Computed properties of Ti2FeN (P63/mmc)

This crystal was modelled from Hf2GaN (P63/mmc; itself a constructed crystal) by replacing Ga by Fe, then replacing Hf by Ti.

How was it computed?
Structure relaxed by PBEsol in the program VASP. Also run on that structure: the hybrid HSE06 (our DFT code).

Computing times, on virtual CPUs of a shared AMD EPYC server
Method | k-points | One run
PBEsol (VASP) | 15×15×3 | not given
TM (VASP) | 15×15×3 | not given
r2SCAN (our DFT code) | 15×15×3 | 50 s on 1 CPU
HSE06 (our DFT code) | 12×12×3 | 32 s on 8 CPUs
HSE12s (our DFT code) | 8×8×2 | 57 s on 2 CPUs
PBEsol+DMFT (w2dynamics) | 18×18×4 | not given
One run is the wall time to compute the 8-atom cell from scratch, at fixed geometry with those k-points, plus any analysis of its bands, orbitals and charges, which differs between methods. DMFT's k-points and times are for primitive cells, which can have fewer atoms, and one run covers its bands and all the iterations of its loop.

The anisotropy is the energy with the spins across an axis, as a mean over such directions, less that with them along it. Here that axis is the crystal's main axis of symmetry. It is the spin-orbit part alone, with no dipolar or shape energy, for a perfectly ordered crystal at 0 K, from the magnetic force theorem on a finer k-mesh than the one listed (in the first method, 26×26×5). In tests on 17 metals, PBEsol gave the measured sign for 16, but came within a factor of two for only 10. HSE06 tends to make a metal's bands too wide and its moments too large, so a GGA is often nearer to measurement. The spins were started parallel, and another order may lie lower.

What does the calculation predict?
Property | PBEsol | HSE06
Formation energy (eV/atom) | −1.009 | n/a
Spin moment per atom (μB) | 0.14 | 0.28
Volume per atom (Å³) | 11.29 | n/a
Magnetocrystalline anisotropy (positive for an easy axis), in meV/atom | −0.019 | n/a

It has no band gap in PBEsol, and the states at the Fermi level are mainly Fe d and Ti d. It has none in HSE06 either. Dynamical mean-field theory (PBEsol+DMFT in w2dynamics; U = 7.2 eV and J = 0.82 eV on Fe d; U = 4.6 eV and J = 0.57 eV on Ti d; a static U of 6 eV on N p) describes the paramagnet at 600 K. Such results depend on U and J, and some true Mott insulators stay metals. The paramagnet is a Fermi liquid. It has a mass enhancement of 1.6 and no large unscreened d moment.

What has been measured?
The measured lattice constant a is 3.0066 Å (Li et al., 2021), while PBEsol gives 2.898 Å.

What is known of its stability?
At 0 K, PBEsol in our DFT code finds no imaginary vibration at the zone centre.

Where are the atoms?
data_Ti2FeN
_symmetry_space_group_name_H-M 'P63/mmc'
_symmetry_Int_Tables_number 194
_cell_length_a 2.898
_cell_length_b 2.898
_cell_length_c 12.421
_cell_angle_alpha 90
_cell_angle_beta 90
_cell_angle_gamma 120
loop_
_atom_site_label
_atom_site_fract_x
_atom_site_fract_y
_atom_site_fract_z
N1 0 0 0
Fe1 0.3333 0.6667 0.25
Ti1 0.6667 0.3333 0.0995